Relaxed structures: Sc2Ag3

In Sc2Ag3, one Ag atom in 15 (next to 9 Ag and 5 Sc) was replaced by Cu or Cd. All runs used one cell of 25 atoms, in which the atoms and the lattice relaxed.

Cu substituting for Ag (next to 9 Ag and 5 Sc) in Sc2Ag3 (I4/mmm), 1 in 15, relaxed in r2SCAN:
{"group": "I4", "cell": {"a": 7.798, "c": 15.568}, "sites": [["Ag", "2a", 0, 0, 0.0025], ["Ag", "2a", 0, 0, 0.8013], ["Ag", "8c", 0.0955, 0.3014, 0.0974], ["Ag", "8c", 0.0986, 0.2896, 0.5042], ["Ag", "8c", 0.0992, 0.3012, 0.2993], ["Cu", "2a", 0, 0, 0.5976], ["Sc", "2a", 0, 0, 0.194], ["Sc", "2a", 0, 0, 0.4057], ["Sc", "8c", 0.0983, 0.2923, 0.6923], ["Sc", "8c", 0.0984, 0.3013, 0.9066]]}

Cu substituting for Ag (next to 9 Ag and 5 Sc) in Sc2Ag3 (I4/mmm), 1 in 15, relaxed in PBEsol:
{"group": "I4", "cell": {"a": 7.744, "c": 15.332}, "sites": [["Ag", "2a", 0, 0, 0.0023], ["Ag", "2a", 0, 0, 0.8011], ["Ag", "8c", 0.0954, 0.3015, 0.0976], ["Ag", "8c", 0.0988, 0.2897, 0.5039], ["Ag", "8c", 0.0992, 0.3014, 0.2993], ["Cu", "2a", 0, 0, 0.5976], ["Sc", "2a", 0, 0, 0.1938], ["Sc", "2a", 0, 0, 0.4057], ["Sc", "8c", 0.0983, 0.3013, 0.9068], ["Sc", "8c", 0.0986, 0.2925, 0.6923]]}

Cu substituting for Ag (next to 9 Ag and 5 Sc) in Sc2Ag3 (I4/mmm), 1 in 15, relaxed in HSE06:
{"group": "I4", "cell": {"a": 7.838, "c": 15.655}, "sites": [["Ag", "2a", 0, 0, 0.0026], ["Ag", "2a", 0, 0, 0.8007], ["Ag", "8c", 0.0962, 0.301, 0.0973], ["Ag", "8c", 0.0986, 0.2904, 0.5042], ["Ag", "8c", 0.0995, 0.3013, 0.2994], ["Cu", "2a", 0, 0, 0.5971], ["Sc", "2a", 0, 0, 0.194], ["Sc", "2a", 0, 0, 0.4057], ["Sc", "8c", 0.0985, 0.3011, 0.9066], ["Sc", "8c", 0.0986, 0.2934, 0.6925]]}

Cd substituting for Ag (next to 9 Ag and 5 Sc) in Sc2Ag3 (I4/mmm), 1 in 15, relaxed in r2SCAN:
{"group": "I4", "cell": {"a": 7.837, "c": 15.708}, "sites": [["Ag", "2a", 0, 0, 0.0036], ["Ag", "2a", 0, 0, 0.7984], ["Ag", "8c", 0.1003, 0.3018, 0.502], ["Ag", "8c", 0.1013, 0.3013, 0.0978], ["Ag", "8c", 0.1014, 0.303, 0.3008], ["Cd", "2a", 0, 0, 0.5933], ["Sc", "2a", 0, 0, 0.1933], ["Sc", "2a", 0, 0, 0.4008], ["Sc", "8c", 0.1004, 0.2992, 0.9063], ["Sc", "8c", 0.1028, 0.3043, 0.6958]]}

Cd substituting for Ag (next to 9 Ag and 5 Sc) in Sc2Ag3 (I4/mmm), 1 in 15, relaxed in PBEsol:
{"group": "I4", "cell": {"a": 7.787, "c": 15.44}, "sites": [["Ag", "2a", 0, 0, 0.0032], ["Ag", "2a", 0, 0, 0.7984], ["Ag", "8c", 0.1002, 0.3018, 0.5018], ["Ag", "8c", 0.1014, 0.301, 0.098], ["Ag", "8c", 0.1016, 0.3029, 0.3007], ["Cd", "2a", 0, 0, 0.594], ["Sc", "2a", 0, 0, 0.1932], ["Sc", "2a", 0, 0, 0.4012], ["Sc", "8c", 0.1005, 0.2992, 0.9065], ["Sc", "8c", 0.1026, 0.3045, 0.6956]]}

Cd substituting for Ag (next to 9 Ag and 5 Sc) in Sc2Ag3 (I4/mmm), 1 in 15, relaxed in HSE06:
{"group": "I4", "cell": {"a": 7.873, "c": 15.805}, "sites": [["Ag", "2a", 0, 0, 0.0037], ["Ag", "2a", 0, 0, 0.7985], ["Ag", "8c", 0.1004, 0.3015, 0.5021], ["Ag", "8c", 0.1012, 0.3014, 0.0976], ["Ag", "8c", 0.1014, 0.3031, 0.3007], ["Cd", "2a", 0, 0, 0.5933], ["Sc", "2a", 0, 0, 0.1932], ["Sc", "2a", 0, 0, 0.4006], ["Sc", "8c", 0.1002, 0.2994, 0.9062], ["Sc", "8c", 0.1028, 0.3044, 0.696]]}
